Crystal record: YPd4Cu2Cd (R-3m)

YPd4Cu2Cd was derived from YPd4Cu2Ga (R-3m) by replacing Ga by Cd.

Method
Our DFT code relaxed the cell in r2SCAN, with our DFT code's soft PAW datasets, plane waves to 500 eV, Gaussian smearing of 0.1 eV. A copy was also relaxed with PBEsol (our DFT code) and the machine-learned potential PET-OMAD-S.

Computing times, on virtual CPUs of a shared AMD EPYC server
Method | k-points | One run
r2SCAN (our DFT code) | 9×9×9 | 71 s on 1 CPU
r2SCAN (GPAW) | 9×9×9 | not given
PBEsol (our DFT code) | 9×9×9 | 50 s on 1 CPU
r2SCAN (our DFT code, second run) | 9×9×9 | 68 s on 1 CPU
HSE06 (our DFT code) | 7×7×7 | 1.8 min on 8 CPUs
PET-OMAD-S | n/a | under 1 s on 1 CPU
One run is the wall time to compute the 8-atom cell from scratch, at fixed geometry with those k-points, plus any analysis of its bands, orbitals and charges, which differs between methods.

A machine-learned potential finds that this structure, once disturbed, distorts and gains at least 32 meV per atom. The density of states is a broadened average over interpolated bands, and can be 20% or more from the value at the Fermi level itself.

Structure
{"space_group": "R-3m (No. 166, hexagonal axes)", "abc_angstrom": [4.474, 4.474, 22.235], "angles": [90, 90, 120], "sites": [["Cu", "6c", 0, 0, 0.2505], ["Cd", "3b", 0, 0, 0.5], ["Y", "3a", 0, 0, 0], ["Pd", "6c", 0, 0, 0.1264], ["Pd", "6c", 0, 0, 0.3804]]}

Properties
Property | Method and value
Formation energy (eV/atom) | r2SCAN gives −0.439, PBEsol gives −0.406, PET-OMAD-S gives −0.422
Volume per atom (Å³) | r2SCAN gives 16.06, PBEsol gives 15.65, PET-OMAD-S gives 15.64
Density of states at E_F (states/eV per atom) | r2SCAN gives 0.37, PBEsol gives 0.38

It has no band gap in r2SCAN. It has none in HSE06 either.

Stability
At 0 K, PET-OMAD-S finds it unstable against strain.